Relaxed structures: AlNbC2

In AlNbC2, every Nb atom was replaced by Ti, V or Zr. Each began in the structure of AlNbC2, and the atoms and the lattice relaxed within its symmetry.

AlNbC2 (R-3m), relaxed in PBEsol (our DFT code):
{"group": "R-3m", "cell": {"a": 3.104, "c": 14.864}, "sites": [["Al", "3b", 0, 0, 0.5], ["C", "6c", 0, 0, 0.2485], ["Nb", "3a", 0, 0, 0]]}

AlNbC2 (R-3m), relaxed in PW91 (SIESTA):
{"group": "R-3m", "cell": {"a": 3.133, "c": 15.034}, "sites": [["Al", "3b", 0, 0, 0.5], ["C", "6c", 0, 0, 0.2485], ["Nb", "3a", 0, 0, 0]]}

AlTiC2 (R-3m), relaxed in PBEsol (our DFT code):
{"group": "R-3m", "cell": {"a": 3.056, "c": 14.53}, "sites": [["Al", "3b", 0, 0, 0.5], ["C", "6c", 0, 0, 0.251], ["Ti", "3a", 0, 0, 0]]}

AlTiC2 (R-3m), relaxed in r2SCAN (our DFT code):
{"group": "R-3m", "cell": {"a": 3.063, "c": 14.67}, "sites": [["Al", "3b", 0, 0, 0.5], ["C", "6c", 0, 0, 0.2505], ["Ti", "3a", 0, 0, 0]]}

AlTiC2 (R-3m), relaxed in PW91 (SIESTA):
{"group": "R-3m", "cell": {"a": 3.087, "c": 14.706}, "sites": [["Al", "3b", 0, 0, 0.5], ["C", "6c", 0, 0, 0.2509], ["Ti", "3a", 0, 0, 0]]}

AlVC2 (R-3m), relaxed in PBE (Quantum ESPRESSO):
{"group": "R-3m", "cell": {"a": 2.955, "c": 14.71}, "sites": [["Al", "3b", 0, 0, 0.5], ["C", "6c", 0, 0, 0.2526], ["V", "3a", 0, 0, 0]]}

AlVC2 (R-3m), relaxed in r2SCAN (our DFT code):
{"group": "R-3m", "cell": {"a": 2.944, "c": 14.637}, "sites": [["Al", "3b", 0, 0, 0.5], ["C", "6c", 0, 0, 0.2525], ["V", "3a", 0, 0, 0]]}

AlVC2 (R-3m), relaxed in PW91 (SIESTA):
{"group": "R-3m", "cell": {"a": 2.966, "c": 14.764}, "sites": [["Al", "3b", 0, 0, 0.5], ["C", "6c", 0, 0, 0.2526], ["V", "3a", 0, 0, 0]]}

AlZrC2 (R-3m), relaxed in PBE (Quantum ESPRESSO):
{"group": "R-3m", "cell": {"a": 3.267, "c": 15.013}, "sites": [["Al", "3b", 0, 0, 0.5], ["C", "6c", 0, 0, 0.2457], ["Zr", "3a", 0, 0, 0]]}

AlZrC2 (R-3m), relaxed in r2SCAN (our DFT code):
{"group": "R-3m", "cell": {"a": 3.258, "c": 15.022}, "sites": [["Al", "3b", 0, 0, 0.5], ["C", "6c", 0, 0, 0.2456], ["Zr", "3a", 0, 0, 0]]}

AlZrC2 (R-3m), relaxed in PW91 (SIESTA):
{"group": "R-3m", "cell": {"a": 3.275, "c": 15.063}, "sites": [["Al", "3b", 0, 0, 0.5], ["C", "6c", 0, 0, 0.246], ["Zr", "3a", 0, 0, 0]]}

AlVC2 (R-3m), held on the lattice of AlNbC2, relaxed in PBEsol (our DFT code):
{"group": "R-3m", "cell": {"a": 3.104, "c": 14.864}, "sites": [["Al", "3b", 0, 0, 0.5], ["C", "6c", 0, 0, 0.254], ["V", "3a", 0, 0, 0]]}

AlVC2 (R-3m), held on the lattice of AlNbC2, relaxed in PBE (Quantum ESPRESSO):
{"group": "R-3m", "cell": {"a": 3.125, "c": 14.972}, "sites": [["Al", "3b", 0, 0, 0.5], ["C", "6c", 0, 0, 0.2537], ["V", "3a", 0, 0, 0]]}

AlVC2 (R-3m), held on the lattice of AlNbC2, relaxed in r2SCAN (our DFT code):
{"group": "R-3m", "cell": {"a": 3.119, "c": 14.936}, "sites": [["Al", "3b", 0, 0, 0.5], ["C", "6c", 0, 0, 0.2536], ["V", "3a", 0, 0, 0]]}

AlVC2 (R-3m), held on the lattice of AlNbC2, relaxed in PW91 (SIESTA):
{"group": "R-3m", "cell": {"a": 3.133, "c": 15.035}, "sites": [["Al", "3b", 0, 0, 0.5], ["C", "6c", 0, 0, 0.2537], ["V", "3a", 0, 0, 0]]}
